Crystal record: ZrAuGe (P-6m2)

This crystal was derived from ZrAuGa (P-6m2) by replacing Ga by Ge.

How was it computed?
r2SCAN: meta-GGA DFT (our DFT code), gave the structure
HSE06: hybrid DFT (our DFT code), relaxed for itself
PBEsol: plane-wave DFT (our DFT code), relaxed for itself

Computing times, on virtual CPUs of a shared AMD EPYC server
Method | k-points | One run
r2SCAN (our DFT code) | 10×10×5 | 37 s on 1 CPU
PBEsol (our DFT code) | 10×10×5 | 37 s on 1 CPU
v2-sregTM (VASP) | 10×10×5 | not given
r2SCAN+SOC (our DFT code) | 10×10×5 | 88 s on 1 CPU
HSE06 (our DFT code) | 10×10×5 | 48 s on 8 CPUs
One run is the wall time to compute the 6-atom cell from scratch, at fixed geometry with those k-points, plus any analysis of its bands, orbitals and charges, which differs between methods.

HSE06 tends to make a metal's bands too wide and its moments too large, so a GGA is often nearer to measurement. The density of states is a broadened average over interpolated bands, and can be 20% or more from the value at the Fermi level itself.

Where are the atoms?
data_ZrAuGe
_symmetry_space_group_name_H-M 'P-6m2'
_symmetry_Int_Tables_number 187
_cell_length_a 4.409
_cell_length_b 4.409
_cell_length_c 6.535
_cell_angle_alpha 90
_cell_angle_beta 90
_cell_angle_gamma 120
loop_
_atom_site_label
_atom_site_fract_x
_atom_site_fract_y
_atom_site_fract_z
Ge1 0.6667 0.3333 0.2648
Zr1 0 0 0
Zr2 0 0 0.5
Au1 0.3333 0.6667 0.2252

What does the calculation predict?
Property | Method and value
Formation energy (eV/atom) | r2SCAN gives −0.537, HSE06 gives −0.555, PBEsol gives −0.590
Volume per atom (Å³) | r2SCAN gives 18.34, HSE06 gives 18.20, PBEsol gives 17.87
Bulk modulus (GPa) | HSE06 gives 137, PBEsol gives 139
Density of states within 0.4 eV of E_F (states/eV per atom) | r2SCAN gives 0.45, HSE06 gives 0.36, PBEsol gives 0.47
Shear modulus (GPa) | HSE06 gives 49, PBEsol gives 51
Debye temperature from elasticity (K) | HSE06 gives 268, PBEsol gives 272

It has no band gap in r2SCAN, and the states at the Fermi level are mainly Zr d. It has none in HSE06 either.

What is known of its stability?
At 0 K, r2SCAN finds a vibration that is very soft or unstable, though PBEsol finds no imaginary vibration at the zone centre.